Crystal record: Y2ScInN4 (Cmmm)

The starting structure is that of ScN (Fm-3m), with 1/2 of the Sc replaced by Y and 1/4 of the Sc replaced by In in one ordered arrangement.

Structure relaxed by r2SCAN in the program VASP. Relaxed separately: the hybrid HSE06 (VASP), PBEsol (Quantum ESPRESSO) and the machine-learned potential SevenNet-l3i5.

Computing times, on virtual CPUs of a shared Intel Xeon server
Method | k-points | One run
r2SCAN (VASP) | 5×5×8 | not given
PBEsol (Quantum ESPRESSO) | 5×5×8 | 3.6 min on 2 CPUs
mBJ (VASP) | 5×5×8 | not given
TASK (VASP) | 5×5×8 | not given
RS-DDH (VASP) | 3×3×4 | not given
HSE06 (VASP) | 3×3×5 | not given
SevenNet-l3i5 | n/a | under 1 s on 1 CPU
One run is the wall time to compute the 8-atom cell from scratch, at fixed geometry with those k-points, plus any analysis of its bands, orbitals and charges, which differs between methods. One run of RS-DDH (VASP) leaves out the run for its permittivity. Semilocal runs correct the energies, forces and stresses of HSE06 (VASP) for a coarse k-mesh, and a single run's time leaves them out.

The HSE06 k-mesh is coarse, which can put its gap about 0.05 eV off.

Band gap (eV): r2SCAN gives 1.28, HSE06 gives 1.91, PBEsol gives 0.76
Formation energy (eV/atom): r2SCAN gives −1.498, HSE06 gives −1.366, PBEsol gives −1.373, SevenNet-l3i5 gives −1.238
Volume per atom (Å³): r2SCAN gives 13.46, HSE06 gives 13.29, PBEsol gives 13.17, SevenNet-l3i5 gives 13.71
Bulk modulus (GPa): PBEsol gives 177, SevenNet-l3i5 gives 164
Harmonic-mean electron mass (m_e): r2SCAN gives 0.312, HSE06 gives 0.317, PBEsol gives 0.252
Harmonic-mean hole mass (m_e): r2SCAN gives 0.42, HSE06 gives 0.43, PBEsol gives 0.37
Shear modulus (GPa): PBEsol gives 116, SevenNet-l3i5 gives 89
Debye temperature from elasticity (K): PBEsol gives 605, SevenNet-l3i5 gives 535

In r2SCAN the gap is direct; the valence edge is mainly N p; the conduction edge is mainly Y d and Sc d.

At 0 K, r2SCAN finds no imaginary vibration at the zone centre.

The crystal is orthorhombic (Cmmm). Its primitive cell in POSCAR format:
Y2ScInN4
1.0
-4.7642 0 3.3503
4.7642 0 3.3503
0 3.3728 0
N Sc Y In
4 1 2 1
Direct
0.761 0.239 0
0.2435 0.2435 0.5
0.7565 0.7565 0.5
0.239 0.761 0
0 0 0
0.5 0 0.5
0 0.5 0.5
0.5 0.5 0

Y has 6 N at 2.38 Å; Sc has 6 N at 2.28 to 2.35 Å; In has 6 N at 2.41 to 2.49 Å.